Relaxed structures: PtSiS

The outermost plane of S on both faces of a (100) film of PtSiS was replaced by O, Se or Te. The film has 18 atoms in its cell. They relaxed, at the in-plane lattice that an earlier step gave it.

A (100) film of PtSiS, about 9 Å thick, relaxed in PBEsol (VASP):
18
Lattice="5.8283 0 0 0 5.7142 0 0 0 20.0528" pbc="T T F"
S 2.219 2.231 6.448
Si 5.258 0.785 6.941
Pt 4.446 2.833 7.182
Pt 1.538 0.027 7.291
S 3.761 5.046 7.445
Si 0.842 3.458 7.675
Si 0.774 0.648 9.487
S 3.674 2.234 9.456
Pt 1.413 2.861 9.991
Pt 4.416 0.004 10.061
Si 5.055 3.505 10.566
S 2.154 5.091 10.597
Si 4.986 0.601 12.378
S 2.068 2.189 12.607
Pt 4.291 2.884 12.762
Pt 1.383 5.69 12.87
Si 0.57 3.643 13.111
S 3.609 5.088 13.605

A (100) film of PtSiS, about 9 Å thick, with O for the outermost S, relaxed in PBEsol (VASP):
18
Lattice="5.8283 0 0 0 5.7142 0 0 0 20.1591" pbc="T T F"
S 3.562 4.998 6.593
O 1.951 2.321 6.987
Si 5.069 0.726 7.053
Pt 4.362 2.853 7.235
Pt 1.39 0.001 7.369
Si 0.802 3.362 7.565
Si 0.726 0.697 9.575
S 3.662 2.244 9.607
Pt 1.402 2.922 9.917
Pt 4.426 0.065 10.242
Si 5.102 3.554 10.584
S 2.166 5.101 10.552
Si 5.026 0.504 12.594
Pt 4.438 2.858 12.79
Pt 1.466 5.71 12.924
Si 0.76 3.583 13.106
O 3.877 5.178 13.172
S 2.266 2.141 13.566

A (100) film of PtSiS, about 9 Å thick, with O for the outermost S, relaxed in r2SCAN (VASP):
18
Lattice="5.8283 0 0 0 5.7142 0 0 0 20.1591" pbc="T T F"
S 3.572 5.046 6.494
O 1.974 2.379 6.923
Si 5.069 0.743 6.976
Pt 4.403 2.869 7.071
Pt 1.366 0.002 7.34
Si 0.801 3.359 7.487
Si 0.72 0.649 9.576
S 3.665 2.202 9.655
Pt 1.383 2.875 9.863
Pt 4.445 0.018 10.296
S 2.163 5.059 10.504
Si 5.108 3.506 10.583
Si 5.027 0.502 12.672
Pt 4.462 2.859 12.819
Pt 1.426 0.011 13.088
Si 0.759 3.6 13.183
O 3.855 5.236 13.236
S 2.256 2.189 13.665

A (100) film of PtSiS, about 9 Å thick, with Se for the outermost S, relaxed in PBEsol (VASP):
18
Lattice="5.8283 0 0 0 5.7142 0 0 0 20.1591" pbc="T T F"
Se 2.215 2.267 6.274
Si 5.261 0.802 7.014
Pt 4.481 2.87 7.184
Pt 1.536 0.018 7.343
S 3.773 5.064 7.577
Si 0.837 3.472 7.766
Si 0.786 0.603 9.55
S 3.664 2.203 9.479
Pt 1.417 2.825 10.051
Pt 4.411 5.682 10.108
Si 5.043 3.46 10.609
S 2.164 5.06 10.68
Si 4.991 0.615 12.393
S 2.055 2.207 12.583
Pt 4.292 2.875 12.816
Pt 1.347 0.013 12.975
Si 0.567 3.659 13.145
Se 3.614 5.124 13.885

A (100) film of PtSiS, about 9 Å thick, with Se for the outermost S, relaxed in r2SCAN (VASP):
18
Lattice="5.8283 0 0 0 5.7142 0 0 0 20.1591" pbc="T T F"
Se 2.201 2.292 6.171
Si 5.226 0.808 6.96
Pt 4.509 2.894 6.988
Pt 1.495 0.031 7.308
S 3.766 5.068 7.493
Si 0.832 3.466 7.672
S 3.673 2.18 9.523
Si 0.785 0.574 9.551
Pt 1.395 2.811 9.968
Pt 4.434 5.668 10.191
Si 5.043 3.431 10.608
S 2.155 5.037 10.636
Si 4.996 0.609 12.487
S 2.062 2.211 12.666
Pt 4.333 2.888 12.851
Pt 1.32 0.037 13.172
Si 0.603 3.665 13.199
Se 3.628 5.149 13.988

A (100) film of PtSiS, about 9 Å thick, with Te for the outermost S, relaxed in PBEsol (VASP):
18
Lattice="5.8283 0 0 0 5.7142 0 0 0 20.1591" pbc="T T F"
Te 2.21 2.294 5.979
Si 5.26 0.818 7.021
Pt 4.509 2.904 7.131
Pt 1.533 0.013 7.324
S 3.782 5.075 7.612
Si 0.829 3.485 7.811
Si 0.795 0.566 9.549
S 3.656 2.174 9.466
Pt 1.422 2.794 10.056
Pt 4.406 5.651 10.104
Si 5.034 3.423 10.61
S 2.172 5.031 10.693
Si 4.999 0.628 12.348
S 2.047 2.217 12.547
Pt 4.296 2.87 12.835
Pt 1.32 0.047 13.028
Si 0.568 3.675 13.138
Te 3.618 5.151 14.18

A (100) film of PtSiS, about 9 Å thick, with Te for the outermost S, relaxed in r2SCAN (VASP):
18
Lattice="5.8283 0 0 0 5.7142 0 0 0 20.1591" pbc="T T F"
Te 2.197 2.309 5.873
Pt 4.532 2.925 6.948
Si 5.226 0.827 6.963
Pt 1.494 0.029 7.293
S 3.775 5.08 7.532
Si 0.823 3.478 7.727
Si 0.792 0.54 9.545
S 3.666 2.154 9.51
Pt 1.4 2.78 9.981
Pt 4.428 5.638 10.178
Si 5.036 3.397 10.614
S 2.162 5.011 10.649
Si 5.005 0.621 12.432
S 2.054 2.223 12.627
Pt 4.335 2.886 12.866
Pt 1.296 0.068 13.211
Si 0.602 3.684 13.196
Te 3.631 5.166 14.286
